Computed properties of Ag3NbSe2Te2 (Fmm2)

Ag3NbSe2Te2 was modelled from K3NbSe2Te2 (Fmm2) by replacing K by Ag.

How was it computed?
We optimised the atoms and lattice with plane-wave HSE06 in our DFT code, keeping the symmetry. For comparison we relaxed it with r2SCAN (our DFT code) and r2SCAN+rVV10+SOC (our DFT code).

Computing times, on virtual CPUs of a shared AMD EPYC server
Method | k-points | One run
HSE06 (our DFT code) | 4×4×4 | 88 s on 2 CPUs
r2SCAN (our DFT code) | 4×4×4 | 55 s on 1 CPU
r2SCAN+rVV10+SOC (our DFT code) | 4×4×4 | 54 s on 2 CPUs
TM (VASP) | 4×4×4 | not given
HISS (our DFT code) | 3×3×3 | 92 s on 1 CPU
PBEsol+DMFT (w2dynamics) | 6×6×6 | not given
One run is the wall time to compute the 8-atom cell from scratch, at fixed geometry with those k-points, plus any analysis of its bands, orbitals and charges, which differs between methods. Semilocal runs correct the energies, forces and stresses of HISS (our DFT code) for a coarse k-mesh, and a single run's time leaves them out. DMFT's k-points and times are for primitive cells, which can have fewer atoms, and one run covers its bands and all the iterations of its loop.

The cell's proportions changed by 30% as it relaxed. A machine-learned potential finds that this structure, once disturbed, distorts and gains at least 157 meV per atom.

Where are the atoms?
The crystal is orthorhombic (Fmm2). Its primitive cell in extended XYZ format, in Å:
8
Lattice="0 6.3963 3.3195 5.1432 0 3.3195 5.1432 6.3963 0" pbc="T T T"
Ag 5.143 6.396 0.2
Ag 2.572 3.198 1.831
Ag 7.715 9.594 5.15
Se 7.046 6.396 2.124
Se 3.241 6.396 2.124
Nb 5.143 6.396 3.494
Te 5.143 4.185 5.079
Te 5.143 8.607 5.079

What is known of its stability?
At 0 K, the machine-learned potential PET-OMat-S finds it unstable, with imaginary vibration at the zone centre (down to 39i cm⁻¹).

What does the calculation predict?
Property | Method and value
Band gap (eV) | HSE06 gives 1.03, r2SCAN gives 0.54, r2SCAN+rVV10+SOC gives 0.50
Formation energy (eV/atom) | HSE06 gives −0.261, r2SCAN gives −0.234, r2SCAN+rVV10+SOC gives −0.197
Volume per atom (Å³) | HSE06 gives 27.30, r2SCAN gives 26.79, r2SCAN+rVV10+SOC gives 25.91
Harmonic-mean electron mass (m_e) | HSE06 gives 0.675, r2SCAN gives 0.639, r2SCAN+rVV10+SOC gives 0.601

In HSE06 the gap is indirect. PBEsol in the program GPAW disagrees on the band gap, giving 0.06 eV. PBEsol+D3(BJ) in our DFT code disagrees on the formation energy, giving −0.015 eV/atom. Dynamical mean-field theory (PBEsol+DMFT in w2dynamics; U = 3 eV and J = 0.48 eV on Nb d; a static U of 3 eV on Se p and 2 eV on Te p) describes the paramagnet at 600 K. Such results depend on U and J, and a gap is typically 0.6 eV off. The paramagnet is an insulator, whose states are 4% Nb d just below the gap and 54% just above. It has a gap of about 0.5 eV and no large unscreened d moment.